Relaxed structures: V2Pd

One point defect at a time was put into V2Pd: V vacancy; N interstitial. The perfect cell has 24 atoms. Its lattice was held, and the atoms relaxed.

V2Pd (Fd-3m), relaxed in r2SCAN+D3(BJ)+SOC:
{"group": "Fd-3m", "origin": 2, "cell": {"a": 6.839}, "sites": [["Pd", "8a", 0.125, 0.125, 0.125], ["V", "16d", 0, 0, 0.5]]}

A neutral V vacancy in V2Pd (Fd-3m), 24-atom cell, relaxed in r2SCAN:
{"group": "R-3m", "cell": {"a": 9.739, "c": 11.928}, "sites": [["Pd", "6c", 0, 0, 0.3695], ["Pd", "18h", 0.0093, 0.5046, 0.3788], ["V", "9e", 0, 0.5, 0], ["V", "18g", 0, 0.2527, 0.5], ["V", "18h", 0.0816, 0.1632, 0.1494]]}

A neutral V vacancy in V2Pd (Fd-3m), 24-atom cell, relaxed in PBEsol:
{"group": "R-3m", "cell": {"a": 9.672, "c": 11.846}, "sites": [["Pd", "6c", 0, 0, 0.368], ["Pd", "18h", 0.0112, 0.5056, 0.3793], ["V", "9e", 0, 0.5, 0], ["V", "18g", 0, 0.2522, 0.5], ["V", "18h", 0.0815, 0.163, 0.1477]]}

A neutral V vacancy in V2Pd (Fd-3m), 24-atom cell, relaxed in r2SCAN+D3(BJ)+SOC:
{"group": "R-3m", "cell": {"a": 9.672, "c": 11.846}, "sites": [["Pd", "6c", 0, 0, 0.3692], ["Pd", "18h", 0.0096, 0.5048, 0.3788], ["V", "9e", 0, 0.5, 0], ["V", "18g", 0, 0.2527, 0.5], ["V", "18h", 0.0814, 0.1629, 0.1485]]}

A neutral N interstitial in V2Pd (Fd-3m), 24-atom cell, relaxed in r2SCAN:
25
Lattice="0 -6.8864 0 0 0 6.8864 -6.8864 0 0" pbc="T T T"
Pd -0.034 -6.869 0.035
Pd -3.376 -3.417 0.06
V -2.571 -5.999 0.848
V -6.038 -2.555 0.82
V -4.304 -0.833 0.842
V -0.955 -4.234 0.954
Pd -5.203 -5.138 1.577
Pd -1.704 -1.691 1.704
V -4.295 -2.567 2.486
V -0.847 -6.001 2.571
V -6.032 -0.864 2.56
V -2.805 -4.495 2.808
Pd -0.064 -3.418 3.374
Pd -3.366 -0.259 3.364
N -4.047 -5.297 4.052
V -5.931 -5.933 4.202
V -2.489 -2.564 4.296
V -0.841 -0.834 4.305
V -4.619 -3.664 4.612
Pd -1.576 -5.14 5.202
Pd -5.233 -1.42 5.238
V -4.203 -5.929 5.934
V -0.821 -2.556 6.037
V -2.558 -0.861 6.033
V -6.141 -4.405 6.14

A neutral N interstitial in V2Pd (Fd-3m), 24-atom cell, relaxed in PBEsol:
25
Lattice="0 -6.8394 0 0 0 6.8394 -6.8394 0 0" pbc="T T T"
Pd -0.029 -6.814 0.029
Pd -3.361 -3.394 0.064
V -2.557 -5.959 0.841
V -6.003 -2.531 0.821
V -4.274 -0.826 0.839
V -0.936 -4.213 0.936
Pd -5.169 -5.097 1.574
Pd -1.696 -1.685 1.696
V -4.271 -2.549 2.478
V -5.99 -0.847 2.547
V -0.841 -5.959 2.557
V -2.775 -4.45 2.775
Pd -3.332 -0.255 3.334
Pd -0.064 -3.394 3.361
N -4.008 -5.292 4.005
V -5.9 -5.892 4.183
V -2.478 -2.55 4.271
V -0.838 -0.827 4.274
V -4.568 -3.663 4.568
Pd -1.575 -5.098 5.168
Pd -5.205 -1.424 5.205
V -4.183 -5.892 5.899
V -0.821 -2.531 6.003
V -2.547 -0.848 5.991
V -6.088 -4.356 6.088

A neutral N interstitial in V2Pd (Fd-3m), 24-atom cell, relaxed in r2SCAN+D3(BJ)+SOC:
25
Lattice="0 -6.8394 0 0 0 6.8394 -6.8394 0 0" pbc="T T T"
Pd -0.032 -6.82 0.032
Pd -3.354 -3.395 0.063
V -2.554 -5.96 0.842
V -5.996 -2.537 0.814
V -4.275 -0.829 0.838
V -0.943 -4.207 0.943
Pd -5.166 -5.102 1.575
Pd -1.693 -1.684 1.693
V -4.27 -2.55 2.473
V -5.991 -0.855 2.543
V -0.842 -5.96 2.554
V -2.78 -4.455 2.779
Pd -3.339 -0.254 3.339
Pd -0.062 -3.395 3.354
N -4.017 -5.264 4.017
V -5.898 -5.89 4.177
V -2.473 -2.55 4.269
V -0.838 -0.829 4.274
V -4.583 -3.64 4.584
Pd -1.575 -5.102 5.166
Pd -5.198 -1.41 5.198
V -4.177 -5.891 5.898
V -0.814 -2.537 5.996
V -2.543 -0.855 5.991
V -6.096 -4.375 6.096
